Relaxed structures: CsCuBi2S4

The amount of Cl in CsCuBi2S4 was varied, by putting it in place of one S atom (next to 2 Cu) in cells of 32 and 16 atoms. In each cell the atoms and the lattice relaxed.

CsCuBi2S4 (Cmcm), relaxed in PBEsol:
{"group": "Cmcm", "cell": {"a": 4.036, "b": 14.069, "c": 14.256}, "sites": [["Bi", "8f", 0, 0.3656, 0.5564], ["Cs", "4c", 0, 0.1026, 0.75], ["Cu", "4c", 0, 0.1629, 0.25], ["S", "4a", 0, 0, 0], ["S", "4c", 0, 0.4092, 0.75], ["S", "8f", 0, 0.2576, 0.1094]]}

CsCuBi2S4 (Cmcm), relaxed in HSE06:
{"group": "Cmcm", "cell": {"a": 4.084, "b": 14.178, "c": 14.434}, "sites": [["Bi", "8f", 0, 0.3652, 0.5578], ["Cs", "4c", 0, 0.1038, 0.75], ["Cu", "4c", 0, 0.1613, 0.25], ["S", "4a", 0, 0, 0], ["S", "4c", 0, 0.4098, 0.75], ["S", "8f", 0, 0.2573, 0.1055]]}

Cl substituting for S (next to 2 Cu) in CsCuBi2S4 (Cmcm), 6.25% Cl, relaxed in r2SCAN:
32
Lattice="-2.0995 7.0702 0 8.4353 0.0104 0 -4.2176 -0.0052 -14.3286" pbc="T T T"
Cs -4.231 1.459 -14.283
Cs 0.037 1.453 -14.283
Cu -2.513 4.467 -14.283
Cu 2.352 4.651 -14.283
Cl 0.144 5.838 -14.283
S -4.23 5.905 -14.283
S -2.026 3.533 -12.262
S 2.057 3.514 -12.255
Bi -4.195 5.271 -11.472
Bi -0.033 5.057 -11.338
S 4.339 0.061 -10.664
S -2.227 7.038 -10.622
Bi -2.12 1.792 -9.873
Bi 2.184 2.002 -9.916
S 4.168 3.623 -9.168
S 0.056 3.619 -9.126
Cu 4.207 2.258 -7.16
Cs -2.107 5.605 -7.151
S -2.118 1.321 -7.142
S 2.1 1.326 -7.096
Cu -0.011 2.253 -7.077
Cs 2.11 5.61 -7.087
S -0.049 3.618 -5.069
S 4.274 3.624 -5.111
Bi 2.098 1.797 -4.364
Bi 6.402 2.007 -4.321
S 0.121 0.056 -3.574
S 1.99 7.043 -3.615
Bi 4.185 5.062 -2.9
Bi 0.023 5.276 -2.766
S 2.192 3.538 -1.976
S 6.274 3.52 -1.982

Cl substituting for S (next to 2 Cu) in CsCuBi2S4 (Cmcm), 6.25% Cl, relaxed in PBEsol:
32
Lattice="-2.0704 6.9695 0 8.2699 -0.0041 0 -4.1349 0.0021 -14.202" pbc="T T T"
Cs -4.179 1.411 -14.157
Cs 0.028 1.495 -14.157
Cu -2.374 4.493 -14.157
Cu 2.38 4.507 -14.157
Cl -0.021 5.718 -14.157
S -4.126 5.874 -14.157
S -2.044 3.449 -12.156
S 2.038 3.467 -12.155
Bi -4.121 5.15 -11.381
Bi -0.014 5.061 -11.225
S 4.148 0.025 -10.564
S -0.017 0.007 -10.542
Bi -2.089 1.84 -9.802
Bi 2.098 1.867 -9.808
S 4.13 3.574 -9.071
S 0.005 3.568 -9.023
S -2.07 1.276 -7.052
S 2.065 1.274 -7.06
Cu 4.133 2.23 -7.098
Cs -2.07 5.518 -7.063
Cu -0.002 2.232 -7.013
Cs 2.064 5.516 -7.049
S 4.14 3.566 -5.089
S -0.005 3.576 -5.04
Bi 2.046 1.838 -4.31
Bi 6.233 1.865 -4.304
S 4.118 0.005 -3.57
S 0.013 0.027 -3.548
Bi 4.121 5.059 -2.887
Bi 0.014 5.148 -2.73
S 2.091 3.447 -1.956
S 6.173 3.465 -1.957

Cl substituting for S (next to 2 Cu) in CsCuBi2S4 (Cmcm), 6.25% Cl, relaxed in HSE06:
32
Lattice="-2.1118 7.0878 0 8.5387 0.0264 0 -4.2694 -0.0132 -14.311" pbc="T T T"
Cs -4.258 1.491 -14.266
Cs 0.025 1.462 -14.266
Cu -2.507 4.507 -14.266
Cu 2.385 4.704 -14.266
S -4.273 5.936 -14.266
Cl 0.196 5.917 -14.266
S 2.039 3.508 -12.227
S -2.007 3.562 -12.23
Bi -4.238 5.327 -11.467
Bi -0.048 5.016 -11.347
S 4.485 0.086 -10.658
S -2.343 7.01 -10.581
Bi 2.242 2.098 -9.908
Bi -2.142 1.746 -9.825
S 4.189 3.642 -9.175
S 0.104 3.631 -9.138
Cu 4.253 2.238 -7.158
Cs -2.124 5.599 -7.154
S -2.146 1.279 -7.15
S 2.123 1.292 -7.07
Cu -0.017 2.225 -7.062
Cs 2.145 5.612 -7.067
S 4.373 3.645 -5.082
S -0.08 3.629 -5.046
Bi 2.128 1.759 -4.395
Bi 6.512 2.111 -4.312
S 0.216 0.073 -3.562
S 1.926 7.023 -3.639
Bi 4.222 5.029 -2.873
Bi 0.031 5.34 -2.753
S 6.308 3.521 -1.994
S 2.262 3.575 -1.99

Cl substituting for S (next to 2 Cu) in CsCuBi2S4 (Cmcm), 12.5% Cl, spin-polarized, relaxed in r2SCAN:
16
Lattice="-4.1042 0 0 -2.0521 7.2619 0 0 0 -14.7819" pbc="T T T"
Cs -4.104 1.612 -14.735
Cu -2.052 4.712 -14.735
Cl -4.104 6.211 -14.735
S -2.052 3.787 -12.721
Bi -4.104 5.2 -11.61
S -2.052 7.231 -10.784
Bi -2.052 1.758 -10.158
S -4.104 3.684 -9.468
S -2.052 1.42 -7.344
Cu -4.104 2.337 -7.344
Cs -2.052 5.746 -7.344
S -4.104 3.684 -5.22
Bi -2.052 1.758 -4.53
S -2.052 7.231 -3.904
Bi -4.104 5.2 -3.078
S -2.052 3.787 -1.967

Cl substituting for S (next to 2 Cu) in CsCuBi2S4 (Cmcm), 12.5% Cl, spin-polarized, relaxed in PBEsol (doubtful):
16
Lattice="-4.0975 0 0 -2.0487 7.0713 0 0 0 -14.4876" pbc="T T T"
Cs -4.097 1.544 -14.442
Cu -2.049 4.554 -14.442
Cl -4.097 5.981 -14.442
S -2.049 3.615 -12.437
Bi -4.097 5.115 -11.401
S -4.097 0.002 -10.66
Bi -2.049 1.775 -9.98
S -4.097 3.602 -9.232
S -2.049 1.338 -7.198
Cu -4.097 2.264 -7.198
Cs -2.049 5.599 -7.198
S -4.097 3.602 -5.164
Bi -2.049 1.775 -4.415
S -4.097 0.002 -3.735
Bi -4.097 5.115 -2.995
S -2.049 3.615 -1.958
